Relaxed structures: CaMg14Hf

One point defect at a time was put into CaMg14Hf: Mg vacancy (next to 12 Mg); Mg vacancy (next to 2 Hf and 10 Mg). The perfect cell has 32 atoms. Its lattice was held, and the atoms relaxed.

A neutral Mg vacancy (next to 12 Mg) in CaMg14Hf (P-6m2), 32-atom cell, relaxed in r2SCAN:
{"group": "P3m1", "cell": {"a": 6.496, "c": 20.549}, "sites": [["Ca", "1a", 0, 0, 0.4984], ["Ca", "1a", 0, 0, 0.9977], ["Hf", "1a", 0, 0, 0.2518], ["Hf", "1a", 0, 0, 0.7504], ["Mg", "1b", "1/3", "2/3", 0.3749], ["Mg", "1b", "1/3", "2/3", 0.6231], ["Mg", "1b", "1/3", "2/3", 0.8781], ["Mg", "3d", 0.0022, 0.5011, 0.2482], ["Mg", "3d", 0.3265, 0.1632, 0.1305], ["Mg", "3d", 0.3325, 0.1662, 0.6291], ["Mg", "3d", 0.3358, 0.1679, 0.8702], ["Mg", "3d", 0.3362, 0.1681, 0.3699], ["Mg", "3d", 0.5007, 0.0014, 0.7498], ["Mg", "3d", 0.5021, 0.0041, 0.0036], ["Mg", "3d", 0.5041, 0.0083, 0.4997]]}

A neutral Mg vacancy (next to 12 Mg) in CaMg14Hf (P-6m2), 32-atom cell, relaxed in PBEsol:
{"group": "P3m1", "cell": {"a": 6.476, "c": 20.455}, "sites": [["Ca", "1a", 0, 0, 0.4983], ["Ca", "1a", 0, 0, 0.9978], ["Hf", "1a", 0, 0, 0.2516], ["Hf", "1a", 0, 0, 0.7504], ["Mg", "1b", "1/3", "2/3", 0.3751], ["Mg", "1b", "1/3", "2/3", 0.6227], ["Mg", "1b", "1/3", "2/3", 0.8787], ["Mg", "3d", 0.0038, 0.5019, 0.2478], ["Mg", "3d", 0.3256, 0.1628, 0.1304], ["Mg", "3d", 0.331, 0.1655, 0.6292], ["Mg", "3d", 0.3343, 0.1672, 0.8702], ["Mg", "3d", 0.3349, 0.1674, 0.3695], ["Mg", "3d", 0.5001, 0.0002, 0.7498], ["Mg", "3d", 0.5018, 0.0035, 0.0042], ["Mg", "3d", 0.5043, 0.0086, 0.4996]]}

A neutral Mg vacancy (next to 2 Hf and 10 Mg) in CaMg14Hf (P-6m2), 32-atom cell, relaxed in r2SCAN:
{"group": "Amm2", "cell": {"a": 20.549, "b": 6.496, "c": 11.252}, "sites": [["Ca", "4c", 0.2526, 0, 0.9988], ["Hf", "2a", 0, 0, 0.998], ["Hf", "2b", 0.5, 0, 0.0012], ["Mg", "2a", 0, 0, 0.4969], ["Mg", "4c", 0.1211, 0, 0.1645], ["Mg", "4c", 0.1264, 0, 0.6655], ["Mg", "4c", 0.2511, 0, 0.4956], ["Mg", "4c", 0.3764, 0, 0.6679], ["Mg", "4c", 0.3803, 0, 0.168], ["Mg", "4d", 0, 0.2481, 0.249], ["Mg", "4e", 0.5, 0.2438, 0.2552], ["Mg", "8f", 0.1213, 0.249, 0.9153], ["Mg", "8f", 0.2508, 0.2439, 0.2515], ["Mg", "8f", 0.3826, 0.2432, 0.4187]]}

A neutral Mg vacancy (next to 2 Hf and 10 Mg) in CaMg14Hf (P-6m2), 32-atom cell, relaxed in PBEsol:
{"group": "Amm2", "cell": {"a": 20.455, "b": 6.476, "c": 11.217}, "sites": [["Ca", "4c", 0.2528, 0, 0.9984], ["Hf", "2a", 0, 0, 0.9978], ["Hf", "2b", 0.5, 0, 0.0012], ["Mg", "2a", 0, 0, 0.4974], ["Mg", "4c", 0.121, 0, 0.1637], ["Mg", "4c", 0.1269, 0, 0.6654], ["Mg", "4c", 0.2514, 0, 0.4956], ["Mg", "4c", 0.3766, 0, 0.6683], ["Mg", "4c", 0.3803, 0, 0.1673], ["Mg", "4d", 0, 0.2488, 0.2486], ["Mg", "4e", 0.5, 0.2444, 0.2539], ["Mg", "8f", 0.1212, 0.2481, 0.9156], ["Mg", "8f", 0.2511, 0.2436, 0.2514], ["Mg", "8f", 0.3833, 0.243, 0.4201]]}
